Li2UO3 (C2/m)

Li2UO3 was modelled from Li2US3 (C2/m) by replacing S by O.

Method
PBEsol: plane-wave DFT (our DFT code), gave the structure
PBEsol+U+SOC: plane-wave DFT (VASP; U = 4 eV on U f), at the PBEsol geometry

Computing times, on virtual CPUs of a shared AMD EPYC server
Method | k-points | One run
PBEsol (our DFT code) | 7×7×6 | 2.8 min on 1 CPU
PBEsol+U+SOC (VASP) | 7×7×6 | not given
r2SCAN (VASP) | 7×7×6 | not given
rMS-RPBEl (VASP) | 7×7×6 | not given
HSE12 (our DFT code) | 4×4×4 | 2.7 min on 8 CPUs
HSE06 (our DFT code) | 7×7×6 | 11 min on 16 CPUs
One run is the wall time to compute the 12-atom cell from scratch, at fixed geometry with those k-points, plus any analysis of its bands, orbitals and charges, which differs between methods.

A machine-learned potential finds that this structure, once disturbed, distorts and gains at least 5 meV per atom. In compounds of U, Np and Pu the orbital moment opposes the spin and is usually the larger, so a spin moment doesn't compare with a measured moment. A false metallic state tends to favour parallel spins. Real UO2, for one, is an antiferromagnet, and NpO2 and PuO2 have no ordered moment. Spin-orbit coupling is strong in a 5f shell, and a method leaves it out unless its name or settings say otherwise. Spin-orbit coupling splits 5f bands by about 1 eV, so the gaps, masses and densities of states of a method without it are rough. PBEsol: Without a Hubbard U, the 5f levels lie too near the Fermi level, and PBEsol's volumes for magnetic 5f compounds are typically 4 to 5% below the measured ones. PBEsol+U+SOC: A partly filled 5f shell can settle in one of several states, which need not be the lowest, nor the same in every cell. Bulk Li2UO3 was computed with parallel spins. At its relaxed geometry under PBEsol, the lower of two antiparallel starts ends within 15 meV per magnetic atom, so the true order is left open.

Structure
The crystal is monoclinic (C2/m). Its primitive cell in fractional coordinates:
a, b, c = 5.645, 5.645, 5.273 Å; α, β, γ = 98.69°, 98.69°, 121.42°
Li 0 0 0
Li 0.5 0.5 0.5
Li 0.1326 0.8674 0.5
Li 0.8674 0.1326 0.5
O 0.7381 0.7381 0.2504
O 0.5979 0.9267 0.759
O 0.9267 0.5979 0.759
O 0.2619 0.2619 0.7496
O 0.4021 0.0733 0.241
O 0.0733 0.4021 0.241
U 0.3326 0.6674 0
U 0.6674 0.3326 0

Stability
At 0 K, PBEsol finds it unstable against strain.

Properties
Property | Method and value
Band gap (eV) | PBEsol+U+SOC gives 2.02
Formation energy (eV/atom) | PBEsol gives −2.446
Spin moment per atom (μB) | PBEsol gives 0.33, PBEsol+U+SOC gives 0.27
Volume per atom (Å³) | PBEsol gives 11.37